Relaxed structures: La3RuSn

In La3RuSn, every Sn atom was replaced by Si or Pb. Each began in the structure of La3RuSn, and the atoms and the lattice relaxed within its symmetry.

La3RuSn (Pm-3m), unstable to distortion according to a learned potential, relaxed in SOGGA (VASP):
{"group": "Pm-3m", "cell": {"a": 5.341}, "sites": [["La", "3c", 0, 0.5, 0.5], ["Ru", "1b", 0.5, 0.5, 0.5], ["Sn", "1a", 0, 0, 0]]}

La3RuSi (Pm-3m), unstable to distortion according to a learned potential, relaxed in PBEsol (VASP):
{"group": "Pm-3m", "cell": {"a": 5.305}, "sites": [["La", "3c", 0, 0.5, 0.5], ["Ru", "1b", 0.5, 0.5, 0.5], ["Si", "1a", 0, 0, 0]]}

La3RuSi (Pm-3m), unstable to distortion according to a learned potential, relaxed in SOGGA (VASP):
{"group": "Pm-3m", "cell": {"a": 5.281}, "sites": [["La", "3c", 0, 0.5, 0.5], ["Ru", "1b", 0.5, 0.5, 0.5], ["Si", "1a", 0, 0, 0]]}

La3RuSi (Pm-3m), unstable to distortion according to a learned potential, relaxed in SCAN (VASP):
{"group": "Pm-3m", "cell": {"a": 5.347}, "sites": [["La", "3c", 0, 0.5, 0.5], ["Ru", "1b", 0.5, 0.5, 0.5], ["Si", "1a", 0, 0, 0]]}

La3RuSi (Pm-3m), unstable to distortion according to a learned potential, relaxed in HSE06 (VASP):
{"group": "Pm-3m", "cell": {"a": 5.364}, "sites": [["La", "3c", 0, 0.5, 0.5], ["Ru", "1b", 0.5, 0.5, 0.5], ["Si", "1a", 0, 0, 0]]}

La3RuSi (Pm-3m), unstable to distortion according to a learned potential, relaxed in vdW-DF-cx (SIESTA):
{"group": "Pm-3m", "cell": {"a": 5.344}, "sites": [["La", "3c", 0, 0.5, 0.5], ["Ru", "1b", 0.5, 0.5, 0.5], ["Si", "1a", 0, 0, 0]]}

La3RuPb (Pm-3m), unstable to distortion according to a learned potential, relaxed in PBEsol (VASP):
{"group": "Pm-3m", "cell": {"a": 5.386}, "sites": [["La", "3c", 0, 0.5, 0.5], ["Pb", "1a", 0, 0, 0], ["Ru", "1b", 0.5, 0.5, 0.5]]}

La3RuPb (Pm-3m), unstable to distortion according to a learned potential, relaxed in SOGGA (VASP):
{"group": "Pm-3m", "cell": {"a": 5.363}, "sites": [["La", "3c", 0, 0.5, 0.5], ["Pb", "1a", 0, 0, 0], ["Ru", "1b", 0.5, 0.5, 0.5]]}

La3RuPb (Pm-3m), unstable to distortion according to a learned potential, relaxed in SCAN (VASP):
{"group": "Pm-3m", "cell": {"a": 5.433}, "sites": [["La", "3c", 0, 0.5, 0.5], ["Pb", "1a", 0, 0, 0], ["Ru", "1b", 0.5, 0.5, 0.5]]}

La3RuPb (Pm-3m), unstable to distortion according to a learned potential, relaxed in HSE06 (VASP):
{"group": "Pm-3m", "cell": {"a": 5.451}, "sites": [["La", "3c", 0, 0.5, 0.5], ["Pb", "1a", 0, 0, 0], ["Ru", "1b", 0.5, 0.5, 0.5]]}

La3RuPb (Pm-3m), unstable to distortion according to a learned potential, relaxed in vdW-DF-cx (SIESTA):
{"group": "Pm-3m", "cell": {"a": 5.422}, "sites": [["La", "3c", 0, 0.5, 0.5], ["Pb", "1a", 0, 0, 0], ["Ru", "1b", 0.5, 0.5, 0.5]]}

La3RuPb (Pm-3m), held on the lattice of La3RuSn, relaxed in r2SCAN (VASP):
{"group": "Pm-3m", "cell": {"a": 5.432}, "sites": [["La", "3c", 0, 0.5, 0.5], ["Pb", "1a", 0, 0, 0], ["Ru", "1b", 0.5, 0.5, 0.5]]}

La3RuPb (Pm-3m), held on the lattice of La3RuSn, relaxed in PBEsol (VASP):
{"group": "Pm-3m", "cell": {"a": 5.364}, "sites": [["La", "3c", 0, 0.5, 0.5], ["Pb", "1a", 0, 0, 0], ["Ru", "1b", 0.5, 0.5, 0.5]]}

La3RuPb (Pm-3m), held on the lattice of La3RuSn, relaxed in SOGGA (VASP):
{"group": "Pm-3m", "cell": {"a": 5.34}, "sites": [["La", "3c", 0, 0.5, 0.5], ["Pb", "1a", 0, 0, 0], ["Ru", "1b", 0.5, 0.5, 0.5]]}

La3RuPb (Pm-3m), held on the lattice of La3RuSn, relaxed in SCAN (VASP):
{"group": "Pm-3m", "cell": {"a": 5.411}, "sites": [["La", "3c", 0, 0.5, 0.5], ["Pb", "1a", 0, 0, 0], ["Ru", "1b", 0.5, 0.5, 0.5]]}

La3RuPb (Pm-3m), held on the lattice of La3RuSn, relaxed in HSE06 (VASP):
{"group": "Pm-3m", "cell": {"a": 5.429}, "sites": [["La", "3c", 0, 0.5, 0.5], ["Pb", "1a", 0, 0, 0], ["Ru", "1b", 0.5, 0.5, 0.5]]}

La3RuPb (Pm-3m), held on the lattice of La3RuSn, relaxed in vdW-DF-cx (SIESTA):
{"group": "Pm-3m", "cell": {"a": 5.402}, "sites": [["La", "3c", 0, 0.5, 0.5], ["Pb", "1a", 0, 0, 0], ["Ru", "1b", 0.5, 0.5, 0.5]]}
